Relaxed structures: Ru4Pt3

In Ru4Pt3, every Ru atom was replaced by Co, Pd, Ag or Au. Each began in the structure of Ru4Pt3, and the atoms and the lattice relaxed within its symmetry.

Ag4Pt3 (Imm2), relaxed in PBEsol (VASP):
{"group": "Imm2", "cell": {"a": 2.777, "b": 4.05, "c": 19.646}, "sites": [["Ag", "2a", 0, 0, 0.0044], ["Ag", "2a", 0, 0, 0.4318], ["Ag", "2a", 0, 0, 0.7174], ["Ag", "2a", 0, 0, 0.8587], ["Pt", "2a", 0, 0, 0.1451], ["Pt", "2a", 0, 0, 0.2875], ["Pt", "2a", 0, 0, 0.5768]]}

Au4Pt3 (Imm2), held on the lattice of Ru4Pt3, relaxed in PBEsol (VASP):
{"group": "Imm2", "cell": {"a": 2.697, "b": 3.827, "c": 19.016}, "sites": [["Au", "2a", 0, 0, 0.0047], ["Au", "2a", 0, 0, 0.4318], ["Au", "2a", 0, 0, 0.7168], ["Au", "2a", 0, 0, 0.8592], ["Pt", "2a", 0, 0, 0.1456], ["Pt", "2a", 0, 0, 0.2877], ["Pt", "2a", 0, 0, 0.5759]]}
